Relaxed structures: LaTiGe2

Films of LaTiGe2 with (001) faces were cut to different thicknesses. Each has the bulk's composition, and bare surfaces. Indices refer to the conventional cell of the ordered crystal (Cmcm). The in-plane lattice was held at the bulk's, and all atoms relaxed.

The (001) surface of LaTiGe2 (Cmcm), 10.4 Å film, relaxed in PBEsol:
20
Lattice="9.8804 -0.0001 0 -0.8911 4.1008 0 0 0 21.2988" pbc="T T F"
Ge 8.834 1.92 6.335
La 1.773 0.385 6.64
Ge 6.286 1.366 6.579
Ti 4.41 3.105 6.733
Ge 0.14 2.178 8.519
La 7.176 3.707 8.535
Ge 2.656 2.724 8.595
Ti 4.668 1.014 8.672
La 1.784 0.388 10.649
Ge 6.289 1.367 10.649
Ge 8.782 1.908 10.649
Ti 4.274 3.076 10.649
Ti 4.668 1.014 12.627
Ge 2.656 2.724 12.704
Ge 0.14 2.178 12.78
La 7.176 3.707 12.764
Ti 4.41 3.105 14.566
La 1.773 0.385 14.658
Ge 6.286 1.366 14.72
Ge 8.834 1.92 14.964
